Relaxed structures: ZrWC2

Films of ZrWC2 with (11-20) faces were cut to different thicknesses. Each has the bulk's composition, and bare surfaces. Indices refer to the conventional cell of the ordered crystal (P-6m2). The in-plane lattice was held at the bulk's, and all atoms relaxed.

The (11-20) surface of ZrWC2 (P-6m2), 4.6 Å film, relaxed in PBEsol:
12
Lattice="5.2558 0 0 0 5.7811 0 0 0 16.0344" pbc="T T F"
Zr 2.551 0 6.429
C 1.02 1.496 6.73
W 2.422 2.891 6.693
C 1.02 4.285 6.73
Zr 5.249 0 8.017
C 3.495 1.548 8.017
W 0.011 2.891 8.017
C 3.495 4.234 8.017
C 1.02 1.496 9.304
W 2.422 2.891 9.342
C 1.02 4.285 9.304
Zr 2.551 0 9.605

The (11-20) surface of ZrWC2 (P-6m2), 6.1 Å film, relaxed in PBEsol:
16
Lattice="5.2558 0 0 0 5.7811 0 0 0 17.5517" pbc="T T F"
Zr 2.518 0 6.365
W 2.406 2.891 6.732
C 1.033 1.475 6.81
C 1.033 4.306 6.81
C 3.522 1.562 7.946
C 3.522 4.219 7.946
Zr 5.236 0 8.045
W 0.003 2.891 8.044
Zr 2.608 0 9.506
W 2.631 2.891 9.508
C 0.894 1.562 9.606
C 0.894 4.219 9.606
C 3.661 1.475 10.742
C 3.661 4.306 10.742
W 5.034 2.891 10.819
Zr 5.146 0 11.186

The (11-20) surface of ZrWC2 (P-6m2), 7.6 Å film, relaxed in PBEsol:
20
Lattice="5.2558 0 0 0 5.7811 0 0 0 19.0689" pbc="T T F"
Zr 2.523 0 6.351
W 2.43 2.891 6.74
C 1.039 1.483 6.771
C 1.039 4.298 6.771
Zr 5.235 0 7.986
C 3.51 1.551 7.98
W 0.014 2.891 8.041
C 3.51 4.23 7.98
Zr 2.63 0 9.534
C 0.867 1.576 9.534
W 2.588 2.891 9.534
C 0.867 4.205 9.534
W 0.014 2.891 11.028
Zr 5.235 0 11.083
C 3.51 1.551 11.089
C 3.51 4.23 11.089
C 1.039 1.483 12.298
W 2.43 2.891 12.329
C 1.039 4.298 12.298
Zr 2.523 0 12.718

The (11-20) surface of ZrWC2 (P-6m2), 9.1 Å film, relaxed in PBEsol:
24
Lattice="5.2558 0 0 0 5.7811 0 0 0 20.5861" pbc="T T F"
Zr 2.511 0 6.334
W 2.449 2.891 6.748
C 1.046 1.491 6.786
C 1.046 4.29 6.786
Zr 5.228 0 7.971
C 3.523 1.55 7.978
C 3.523 4.231 7.978
W 0.022 2.891 8.072
Zr 2.606 0 9.491
W 2.601 2.891 9.542
C 0.861 1.569 9.562
C 0.861 4.213 9.562
C 3.489 1.569 11.024
W 5.229 2.891 11.044
C 3.489 4.213 11.024
Zr 5.234 0 11.095
W 2.65 2.891 12.514
Zr 2.6 0 12.615
C 0.895 1.55 12.608
C 0.895 4.231 12.608
C 3.674 1.491 13.8
W 5.077 2.891 13.838
C 3.674 4.29 13.8
Zr 5.139 0 14.252
